Crystal record: Pt2CuGa (Cmmm)

The starting structure is a calculated one from the Open Quantum Materials Database.

PBEsol: plane-wave DFT, gave the structure
PET-MAD-S 1.6: machine-learned potential, relaxed for itself

Computing times, on virtual CPUs of a shared AMD EPYC server
Method | k-points | One run
PBEsol | 8×8×13 | 37 s on 1 CPU
r2SCAN | 8×8×13 | 22 s on 1 CPU
HSE06 | 7×7×11 | 30 s on 4 CPUs
PET-MAD-S 1.6 | n/a | under 1 s on 1 CPU
One run is the wall time to compute the 4-atom cell from scratch, at fixed geometry with those k-points, plus any analysis of its bands, orbitals and charges, which differs between methods.

The plasma energy is the unscreened one, from the bands' slopes on the Fermi surface, which was sampled on a fine grid of its own, and not on the k-mesh. It is not the plasmon's energy, which is shifted by transitions between bands. Among metals that have been measured, Drude fits to optical data mostly come within 10% of such values for simple and noble metals. They are up to about 40% lower for transition metals and their compounds, and lower still for strongly correlated ones. The mean over directions is a root mean square. Spin-orbit coupling can matter with Pt: in tests on metals with 5d elements, it lowered the plasma energy by 5% typically and 17% at most. The product ρλ of resistivity and mean free path follows from the Fermi surface alone, which was sampled on a fine grid of its own, and not on the k-mesh. It assumes one mean free path λ for all electrons, and gives neither ρ nor λ by itself. The smaller it is, the less resistivity a thin film's or wire's surfaces add. As a guide to real films it is rough: among metals that have been measured, fits to resistivity against thickness match it for some, and are larger for most, at times tenfold. The mean over directions is a harmonic one. Spin-orbit coupling can matter with Pt: in tests on W and Pt, it raised ρλ by 10 to 25%.

The crystal is orthorhombic (Cmmm). Its primitive cell in extended XYZ format, in Å:
4
Lattice="2.7934 -3.4974 0 2.7934 3.4974 0 0 0 2.8258" pbc="T T T"
Cu 2.793 0 1.413
Ga 0 0 1.413
Pt 1.397 1.749 0
Pt 1.397 -1.749 0

Formation energy (eV/atom): PBEsol gives −0.453, PET-MAD-S 1.6 gives −0.495
Volume per atom (Å³): PBEsol gives 13.80, PET-MAD-S 1.6 gives 13.97
Drude plasma energy (mean over directions), in eV: PBEsol gives 6.08
Resistivity times mean free path, ρλ (mean over directions), in 10⁻¹⁶ Ω m²: PBEsol gives 10.7

It has no band gap in PBEsol. It has none in HSE06 either.

At 0 K, PBEsol finds it unstable, with imaginary vibration at the zone centre (down to 35i cm⁻¹).